Computed properties of W3Ta8Mo (Immm)

This crystal was modelled from WMo3 (Fm-3m) by replacing 88.9% of the Mo by Ta in an ordered pattern.

Method
We optimised the atoms and lattice with plane-wave r2SCAN, keeping the symmetry. For comparison we relaxed it with the hybrid HISS, PBEsol and the machine-learned potential PET-OMAD-S.

Computing times, on virtual CPUs of a shared AMD EPYC server
Method | k-points | One run
r2SCAN | 7×7×7 | 2.1 min on 1 CPU
PBEsol | 7×7×7 | 98 s on 1 CPU
HISS | 7×7×7 | 79 s on 16 CPUs
PET-OMAD-S | n/a | under 1 s on 1 CPU
PBEsol+DMFT (w2dynamics) | 8×8×8 | not given
One run is the wall time to compute the 12-atom cell from scratch, at fixed geometry with those k-points, plus any analysis of its bands, orbitals and charges, which differs between methods. DMFT's k-points and times are for primitive cells, which can have fewer atoms, and one run covers its bands and all the iterations of its loop.

HISS tends to make a metal's bands too wide and its moments too large, so a GGA is often nearer to measurement. HISS is a doubly range-separated hybrid on PBE, with exact exchange only at middle range. The density of states is a broadened average over interpolated bands, and can be 20% or more from the value at the Fermi level itself.

Structure
{"space_group": "Immm (No. 71)", "abc_angstrom": [4.598, 6.511, 13.757], "angles": [90, 90, 90], "sites": [["Ta", "4j", 0.5, 0, 0.1657], ["Mo", "2d", 0, 0.5, 0], ["Ta", "4h", 0, 0.2439, 0.5], ["Ta", "8l", 0, 0.2531, 0.1643], ["W", "4i", 0, 0, 0.3307], ["W", "2a", 0, 0, 0]]}

Properties
Property | r2SCAN | HISS | PBEsol | PET-OMAD-S
Formation energy (eV/atom) | −0.076 | n/a | −0.077 | −0.064
Volume per atom (Å³) | 17.16 | 17.13 | 16.85 | 16.85
Bulk modulus (GPa) | n/a | n/a | 239 | 208
Density of states within 0.4 eV of E_F (states/eV per atom) | 0.92 | 0.75 | 0.94 | n/a
Shear modulus (GPa) | n/a | n/a | 73 | 44
Debye temperature from elasticity (K) | n/a | n/a | 269 | 209

It has no band gap in r2SCAN, and the states at the Fermi level are mainly Ta d and W d. It has none in HISS either. Dynamical mean-field theory (PBEsol+DMFT in w2dynamics; U = 3.2 eV and J = 0.53 eV on Mo d) describes the paramagnet at 600 K. Such results depend on U and J. The paramagnet is a Fermi liquid. It has a mass enhancement of 1.0 and no large unscreened d moment.

Stability
At 0 K, r2SCAN finds no imaginary vibration at the zone centre. Its r2SCAN energy of mixing from WMo3 and WTa3 in the Fm-3m structure is −45 meV/atom.